Relaxed structures: CuS

Films of CuS with (001) faces were cut to different thicknesses. Each has the bulk's composition, and bare surfaces. The in-plane lattice was held at the bulk's, and all atoms relaxed.

CuS (Cmcm), relaxed in PBE (VASP):
{"group": "Cmcm", "cell": {"a": 3.783, "b": 6.642, "c": 16.435}, "sites": [["Cu", "4c", 0, 0.3826, 0.75], ["Cu", "8f", 0, 0.3389, 0.1078], ["S", "4c", 0, 0.2875, 0.25], ["S", "8f", 0, 0.0052, 0.0642]]}

The (001) surface of CuS (Cmcm), 5.5 Å film, relaxed in PBE (VASP):
4
Lattice="3.8219 -0.0001 0 -1.8728 3.2876 0 0 0 16.5429" pbc="T T F"
Cu 0.047 2.204 6.731
S 0.008 0.005 6.921
S 1.941 3.283 9.622
Cu 1.902 1.084 9.812

The (001) surface of CuS (Cmcm), 13.7 Å film, relaxed in PBE (VASP):
10
Lattice="3.8219 -0.0001 0 -1.8728 3.2876 0 0 0 24.7601" pbc="T T F"
Cu 0.039 2.2 6.939
S 1.948 3.287 7.166
S 0.051 0.029 9.349
Cu 1.979 1.127 10.094
S 1.543 0.879 12.38
Cu -0.381 1.96 12.38
Cu 1.979 1.127 14.666
S 0.051 0.029 15.411
S 1.948 3.287 17.594
Cu 0.039 2.2 17.821

The (001) surface of CuS (Cmcm), 21.9 Å film, relaxed in PBE (VASP):
16
Lattice="3.8219 -0.0001 0 -1.8728 3.2876 0 0 0 32.9774" pbc="T T F"
Cu 0.013 2.185 6.945
S 1.922 3.272 7.169
S 0.031 0.018 9.352
Cu 1.958 1.115 10.108
S 1.566 0.892 12.397
Cu -0.355 1.975 12.359
Cu 1.965 1.119 14.727
S 0.036 0.021 15.433
S 1.913 3.267 17.545
Cu -0.016 2.168 18.25
Cu 2.304 1.313 20.618
S 0.383 2.395 20.58
Cu -0.009 2.172 22.87
S 1.918 3.27 23.625
S 0.027 0.015 25.808
Cu 1.936 1.103 26.032
